Relaxed structures: ScAl5N6

Biaxial strain was applied to ScAl5N6 in the (0001) plane. Positive strain is tensile. Indices refer to the conventional cell of the ordered crystal (P3m1). The atoms and the rest of the lattice relaxed, so that the only stress is the imposed one.

ScAl5N6 (P3m1), relaxed in r2SCAN (VASP):
{"group": "P3m1", "cell": {"a": 3.162, "c": 15.284}, "sites": [["Al", "1a", 0, 0, 0.5055], ["Al", "1a", 0, 0, 0.8279], ["Al", "1c", "2/3", "1/3", 0.3447], ["Al", "1c", "2/3", "1/3", 0.6667], ["Al", "1c", "2/3", "1/3", 0.9889], ["N", "1a", 0, 0, 0.3069], ["N", "1a", 0, 0, 0.6298], ["N", "1a", 0, 0, 0.9523], ["N", "1c", "2/3", "1/3", 0.112], ["N", "1c", "2/3", "1/3", 0.4689], ["N", "1c", "2/3", "1/3", 0.791], ["Sc", "1a", 0, 0, 0.1654]]}

ScAl5N6 (P3m1), -3% biaxial strain in the (0001) plane, relaxed in r2SCAN (VASP):
{"group": "P3m1", "cell": {"a": 3.067, "c": 15.559}, "sites": [["Al", "1a", 0, 0, 0.5069], ["Al", "1a", 0, 0, 0.8289], ["Al", "1c", "2/3", "1/3", 0.3461], ["Al", "1c", "2/3", "1/3", 0.6679], ["Al", "1c", "2/3", "1/3", 0.9897], ["N", "1a", 0, 0, 0.306], ["N", "1a", 0, 0, 0.6286], ["N", "1a", 0, 0, 0.9505], ["N", "1c", "2/3", "1/3", 0.1102], ["N", "1c", "2/3", "1/3", 0.4678], ["N", "1c", "2/3", "1/3", 0.7896], ["Sc", "1a", 0, 0, 0.1678]]}

ScAl5N6 (P3m1), -3% biaxial strain in the (0001) plane, relaxed in PBEsol (VASP):
{"group": "P3m1", "cell": {"a": 3.073, "c": 15.562}, "sites": [["Al", "1a", 0, 0, 0.5065], ["Al", "1a", 0, 0, 0.8292], ["Al", "1c", "2/3", "1/3", 0.3453], ["Al", "1c", "2/3", "1/3", 0.6678], ["Al", "1c", "2/3", "1/3", 0.9905], ["N", "1a", 0, 0, 0.305], ["N", "1a", 0, 0, 0.6284], ["N", "1a", 0, 0, 0.9511], ["N", "1c", "2/3", "1/3", 0.1113], ["N", "1c", "2/3", "1/3", 0.4672], ["N", "1c", "2/3", "1/3", 0.7898], ["Sc", "1a", 0, 0, 0.1679]]}

ScAl5N6 (P3m1), -1.5% biaxial strain in the (0001) plane, relaxed in r2SCAN (VASP):
{"group": "P3m1", "cell": {"a": 3.115, "c": 15.427}, "sites": [["Al", "1a", 0, 0, 0.5062], ["Al", "1a", 0, 0, 0.8284], ["Al", "1c", "2/3", "1/3", 0.3454], ["Al", "1c", "2/3", "1/3", 0.6673], ["Al", "1c", "2/3", "1/3", 0.9893], ["N", "1a", 0, 0, 0.3065], ["N", "1a", 0, 0, 0.6292], ["N", "1a", 0, 0, 0.9514], ["N", "1c", "2/3", "1/3", 0.1111], ["N", "1c", "2/3", "1/3", 0.4684], ["N", "1c", "2/3", "1/3", 0.7903], ["Sc", "1a", 0, 0, 0.1666]]}

ScAl5N6 (P3m1), -1.5% biaxial strain in the (0001) plane, relaxed in PBEsol (VASP):
{"group": "P3m1", "cell": {"a": 3.12, "c": 15.418}, "sites": [["Al", "1a", 0, 0, 0.5057], ["Al", "1a", 0, 0, 0.8287], ["Al", "1c", "2/3", "1/3", 0.3445], ["Al", "1c", "2/3", "1/3", 0.6672], ["Al", "1c", "2/3", "1/3", 0.99], ["N", "1a", 0, 0, 0.3055], ["N", "1a", 0, 0, 0.6291], ["N", "1a", 0, 0, 0.9521], ["N", "1c", "2/3", "1/3", 0.1122], ["N", "1c", "2/3", "1/3", 0.4678], ["N", "1c", "2/3", "1/3", 0.7906], ["Sc", "1a", 0, 0, 0.1667]]}

ScAl5N6 (P3m1), +1.5% biaxial strain in the (0001) plane, relaxed in r2SCAN (VASP):
{"group": "P3m1", "cell": {"a": 3.21, "c": 15.125}, "sites": [["Al", "1a", 0, 0, 0.5047], ["Al", "1a", 0, 0, 0.8275], ["Al", "1c", "2/3", "1/3", 0.3439], ["Al", "1c", "2/3", "1/3", 0.666], ["Al", "1c", "2/3", "1/3", 0.9885], ["N", "1a", 0, 0, 0.3073], ["N", "1a", 0, 0, 0.6305], ["N", "1a", 0, 0, 0.9533], ["N", "1c", "2/3", "1/3", 0.1131], ["N", "1c", "2/3", "1/3", 0.4695], ["N", "1c", "2/3", "1/3", 0.7919], ["Sc", "1a", 0, 0, 0.164]]}

ScAl5N6 (P3m1), +1.5% biaxial strain in the (0001) plane, relaxed in PBEsol (VASP):
{"group": "P3m1", "cell": {"a": 3.215, "c": 15.082}, "sites": [["Al", "1a", 0, 0, 0.504], ["Al", "1a", 0, 0, 0.8276], ["Al", "1c", "2/3", "1/3", 0.3427], ["Al", "1c", "2/3", "1/3", 0.6658], ["Al", "1c", "2/3", "1/3", 0.9891], ["N", "1a", 0, 0, 0.3064], ["N", "1a", 0, 0, 0.6306], ["N", "1a", 0, 0, 0.9542], ["N", "1c", "2/3", "1/3", 0.1144], ["N", "1c", "2/3", "1/3", 0.4691], ["N", "1c", "2/3", "1/3", 0.7924], ["Sc", "1a", 0, 0, 0.1638]]}

ScAl5N6 (P3m1), +3% biaxial strain in the (0001) plane, relaxed in r2SCAN (VASP):
{"group": "P3m1", "cell": {"a": 3.257, "c": 14.941}, "sites": [["Al", "1a", 0, 0, 0.5038], ["Al", "1a", 0, 0, 0.827], ["Al", "1c", "2/3", "1/3", 0.3429], ["Al", "1c", "2/3", "1/3", 0.6653], ["Al", "1c", "2/3", "1/3", 0.9881], ["N", "1a", 0, 0, 0.3077], ["N", "1a", 0, 0, 0.6312], ["N", "1a", 0, 0, 0.9544], ["N", "1c", "2/3", "1/3", 0.1143], ["N", "1c", "2/3", "1/3", 0.4701], ["N", "1c", "2/3", "1/3", 0.7928], ["Sc", "1a", 0, 0, 0.1624]]}

ScAl5N6 (P3m1), +3% biaxial strain in the (0001) plane, relaxed in PBEsol (VASP):
{"group": "P3m1", "cell": {"a": 3.263, "c": 14.871}, "sites": [["Al", "1a", 0, 0, 0.5029], ["Al", "1a", 0, 0, 0.827], ["Al", "1c", "2/3", "1/3", 0.3416], ["Al", "1c", "2/3", "1/3", 0.665], ["Al", "1c", "2/3", "1/3", 0.9885], ["N", "1a", 0, 0, 0.3069], ["N", "1a", 0, 0, 0.6315], ["N", "1a", 0, 0, 0.9555], ["N", "1c", "2/3", "1/3", 0.1157], ["N", "1c", "2/3", "1/3", 0.4699], ["N", "1c", "2/3", "1/3", 0.7935], ["Sc", "1a", 0, 0, 0.162]]}

ScAl5N6 (P3m1), +3% biaxial strain in the (0001) plane, other dimensions held, relaxed in r2SCAN (VASP):
{"group": "P3m1", "cell": {"a": 3.257, "c": 15.284}, "sites": [["Al", "1a", 0, 0, 0.5047], ["Al", "1a", 0, 0, 0.8277], ["Al", "1c", "2/3", "1/3", 0.3438], ["Al", "1c", "2/3", "1/3", 0.6662], ["Al", "1c", "2/3", "1/3", 0.9889], ["N", "1a", 0, 0, 0.3069], ["N", "1a", 0, 0, 0.6304], ["N", "1a", 0, 0, 0.9534], ["N", "1c", "2/3", "1/3", 0.1134], ["N", "1c", "2/3", "1/3", 0.4693], ["N", "1c", "2/3", "1/3", 0.7919], ["Sc", "1a", 0, 0, 0.1634]]}

ScAl5N6 (P3m1), +3% biaxial strain in the (0001) plane, other dimensions held, relaxed in PBEsol (VASP):
{"group": "P3m1", "cell": {"a": 3.263, "c": 15.259}, "sites": [["Al", "1a", 0, 0, 0.504], ["Al", "1a", 0, 0, 0.8279], ["Al", "1c", "2/3", "1/3", 0.3426], ["Al", "1c", "2/3", "1/3", 0.666], ["Al", "1c", "2/3", "1/3", 0.9895], ["N", "1a", 0, 0, 0.306], ["N", "1a", 0, 0, 0.6305], ["N", "1a", 0, 0, 0.9543], ["N", "1c", "2/3", "1/3", 0.1147], ["N", "1c", "2/3", "1/3", 0.4689], ["N", "1c", "2/3", "1/3", 0.7924], ["Sc", "1a", 0, 0, 0.1633]]}
